Computed properties of Hf2MnNi3 (R-3m)

Hf2MnNi3 was derived from Hf2MnFe3 (R-3m) by replacing Fe by Ni.

How was it computed?
r2SCAN: meta-GGA DFT (VASP), gave the structure
PBEsol: plane-wave DFT (VASP), relaxed for itself
PET-OMat-S: machine-learned potential, relaxed for itself

Computing times, on virtual CPUs of a shared Intel Xeon server
Method | k-points | One run
r2SCAN (VASP) | 9×9×9 | not given
PBEsol (VASP) | 9×9×9 | not given
PET-OMat-S | n/a | under 1 s on 1 CPU
PBEsol+DMFT (w2dynamics) | 10×10×10 | 8.5 min on 8 CPUs
One run is the wall time to compute the 6-atom cell from scratch, at fixed geometry with those k-points, plus any analysis of its bands, orbitals and charges, which differs between methods. DMFT's k-points and times are for primitive cells, which can have fewer atoms, and one run covers its bands and all the iterations of its loop.

r2SCAN tends to overstate a metal's moments. The formation energy's elemental references include antiferromagnetic fcc Mn. Bulk Hf2MnNi3 was computed with parallel spins. At its relaxed geometry under PBEsol, one antiparallel start ends about 90 meV per magnetic atom higher, and no other order was tried. That test may not hold for r2SCAN, which finds much larger moments.

Where are the atoms?
The crystal is trigonal (R-3m). Its primitive cell in JSON:
{"lattice_angstrom": [[2.4693, 1.4256, 3.9862], [-2.4693, 1.4256, 3.9862], [0.0, -2.8513, 3.9862]], "species": ["Mn", "Ni", "Ni", "Ni", "Hf", "Hf"], "fractional": [[0.0, 0.0, 0.0], [0.0, 0.0, 0.5], [0.5, 0.0, 0.0], [0.0, 0.5, 0.0], [0.3744, 0.3744, 0.3744], [0.6256, 0.6256, 0.6256]]}

What is known of its stability?
At 0 K, PET-OMat-S finds no imaginary vibration in a supercell of 48 atoms.

What does the calculation predict?
Property | Method and value
Formation energy (eV/atom) | r2SCAN gives −0.416, PBEsol gives −0.415, PET-OMat-S gives −0.400
Spin moment per atom (μB) | r2SCAN gives 0.52, PBEsol gives 0.40
Volume per atom (Å³) | r2SCAN gives 14.03, PBEsol gives 13.54, PET-OMat-S gives 14.16
Bulk modulus (GPa) | PET-OMat-S gives 145

It has no band gap in r2SCAN, and the states at the Fermi level are mainly Ni d and Hf d. Dynamical mean-field theory (PBEsol+DMFT in w2dynamics; U = 6 eV and J = 0.76 eV on Mn d; U = 8.5 eV and J = 0.93 eV on Ni d) describes the paramagnet at 600 K. Such results depend on U and J. The paramagnet is a bad metal, in which d electrons of Mn scatter too strongly to form quasiparticles, so it has no mass enhancement. It has unscreened d moments of up to 2.4 μB.